Relaxed structures: Sn3SeTe2

In Sn3SeTe2, one Se atom in 4 was replaced by P, S or As. All runs used one cell of 24 atoms, in which the atoms and the lattice relaxed.

P substituting for Se in Sn3SeTe2 (P-3m1), 1 in 4, relaxed in r2SCAN (VASP):
{"group": "P-3m1", "cell": {"a": 8.77, "c": 10.767}, "sites": [["P", "1a", 0, 0, 0], ["Se", "3e", 0, 0.5, 0], ["Sn", "1b", 0, 0, 0.5], ["Sn", "2d", "1/3", "2/3", 0.8495], ["Sn", "3f", 0, 0.5, 0.5], ["Sn", "6i", 0.1595, 0.3189, 0.1465], ["Te", "2d", "1/3", "2/3", 0.3252], ["Te", "6i", 0.1667, 0.3334, 0.6745]]}

S substituting for Se in Sn3SeTe2 (P-3m1), 1 in 4, relaxed in r2SCAN (VASP) (doubtful: the cells may differ in a second way, such as a distortion that only some of them made, so their differences needn't come from the stated change):
24
Lattice="8.8035 0 0 -4.4017 7.9023 -0.0836 0 -0.1181 10.7512" pbc="T T T"
Sn -0.014 2.436 1.606
Sn -2.2 6.421 1.609
Sn 2.172 6.421 1.609
Sn 4.388 2.443 1.665
Te 4.388 5.344 3.438
Te -0.014 5.378 3.407
Te 2.187 1.396 3.484
Te 6.588 1.396 3.484
Sn -0.014 7.725 5.337
Sn 4.388 7.714 5.338
Sn 2.21 3.773 5.395
Sn 6.566 3.773 5.395
Te -0.014 2.669 7.195
Te 4.388 2.691 7.22
Te -2.223 6.629 7.163
Te 2.195 6.629 7.163
Sn -0.014 5.033 9.097
Sn 4.388 5.021 9.108
Sn 2.113 1.075 9.189
Sn 6.662 1.075 9.189
Se 4.388 0.047 10.735
S -0.014 0.209 10.683
Se -2.197 3.997 10.678
Se 2.168 3.997 10.678

S substituting for Se in Sn3SeTe2 (P-3m1), 1 in 4, relaxed in PBEsol (VASP):
24
Lattice="8.7006 0 0 -4.3503 7.5607 -0.0082 0 -0.0115 10.6416" pbc="T T T"
Se 4.336 0.052 0.007
Sn -0.014 2.417 1.583
Sn 4.336 2.489 1.628
Sn -2.196 6.28 1.615
Sn 2.168 6.28 1.615
Te -0.014 5.078 3.419
Te 2.164 1.295 3.462
Te 6.508 1.295 3.462
Te 4.336 5.079 3.461
Sn -0.014 7.509 5.314
Sn 4.336 7.53 5.333
Sn 2.185 3.745 5.363
Sn 6.487 3.745 5.363
Te -0.014 2.552 7.182
Te 4.336 2.551 7.225
Te -2.194 6.334 7.174
Te 2.166 6.334 7.174
Sn -0.014 5.004 9.048
Sn 2.091 1.192 9.105
Sn 6.582 1.192 9.105
Sn 4.336 5.009 9.058
S -0.014 0.104 10.63
Se -2.181 3.814 10.633
Se 2.153 3.814 10.633

As substituting for Se in Sn3SeTe2 (P-3m1), 1 in 4, relaxed in r2SCAN (VASP):
{"group": "P-3m1", "cell": {"a": 8.789, "c": 10.799}, "sites": [["As", "1a", 0, 0, 0], ["Se", "3e", 0, 0.5, 0], ["Sn", "1b", 0, 0, 0.5], ["Sn", "2d", "1/3", "2/3", 0.8489], ["Sn", "3f", 0, 0.5, 0.5], ["Sn", "6i", 0.162, 0.3241, 0.149], ["Te", "2d", "1/3", "2/3", 0.3272], ["Te", "6i", 0.1669, 0.3339, 0.674]]}
